Relaxed structures: Mg3Zn2O5

In Mg3Zn2O5, one Zn atom in 8 was replaced by Al or Ga. All runs used one cell of 40 atoms, in which the atoms and the lattice relaxed.

Mg3Zn2O5 (R-3m), relaxed in PBEsol:
{"group": "R-3m", "cell": {"a": 2.997, "c": 36.632}, "sites": [["Mg", "3a", 0, 0, 0], ["Mg", "6c", 0, 0, 0.3997], ["O", "3b", 0, 0, 0.5], ["O", "6c", 0, 0, 0.0987], ["O", "6c", 0, 0, 0.3002], ["Zn", "6c", 0, 0, 0.2005]]}

Al substituting for Zn in Mg3Zn2O5 (R-3m), 1 in 8, relaxed in PBEsol:
{"group": "R3m", "cell": {"a": 6.008, "c": 36.712}, "sites": [["Al", "3a", 0, 0, 0.7986], ["Mg", "3a", 0, 0, 0.0001], ["Mg", "3a", 0, 0, 0.4006], ["Mg", "3a", 0, 0, 0.6006], ["Mg", "9b", 0.0002, 0.5001, 0.0001], ["Mg", "9b", 0.0007, 0.5004, 0.6006], ["Mg", "9b", 0.1676, 0.3351, 0.7326], ["O", "3a", 0, 0, 0.0981], ["O", "3a", 0, 0, 0.3006], ["O", "3a", 0, 0, 0.4998], ["O", "3a", 0, 0, 0.6996], ["O", "3a", 0, 0, 0.9016], ["O", "9b", 0.0009, 0.5005, 0.9015], ["O", "9b", 0.0298, 0.5149, 0.4961], ["O", "9b", 0.1669, 0.3339, 0.634], ["O", "9b", 0.1678, 0.3356, 0.0337], ["O", "9b", 0.1771, 0.3542, 0.4332], ["Zn", "3a", 0, 0, 0.2017], ["Zn", "9b", 0.0002, 0.5001, 0.2006], ["Zn", "9b", 0.0042, 0.5021, 0.8005]]}

Ga substituting for Zn in Mg3Zn2O5 (R-3m), 1 in 8, relaxed in PBEsol:
{"group": "R3m", "cell": {"a": 6.017, "c": 36.808}, "sites": [["Ga", "3a", 0, 0, 0.2006], ["Mg", "3a", 0, 0, 0.0002], ["Mg", "3a", 0, 0, 0.3993], ["Mg", "3a", 0, 0, 0.6004], ["Mg", "9b", 0.002, 0.501, 0.6009], ["Mg", "9b", 0.1667, 0.3334, 0.3334], ["Mg", "9b", 0.1669, 0.3337, 0.7327], ["O", "3a", 0, 0, 0.0984], ["O", "3a", 0, 0, 0.3004], ["O", "3a", 0, 0, 0.5001], ["O", "3a", 0, 0, 0.6995], ["O", "3a", 0, 0, 0.9019], ["O", "9b", 0.0002, 0.5001, 0.6995], ["O", "9b", 0.0011, 0.5005, 0.3001], ["O", "9b", 0.0097, 0.5048, 0.901], ["O", "9b", 0.167, 0.334, 0.4317], ["O", "9b", 0.1737, 0.3474, 0.8352], ["Zn", "3a", 0, 0, 0.7987], ["Zn", "9b", 0.1674, 0.3349, 0.5334], ["Zn", "9b", 0.1677, 0.3354, 0.1322]]}
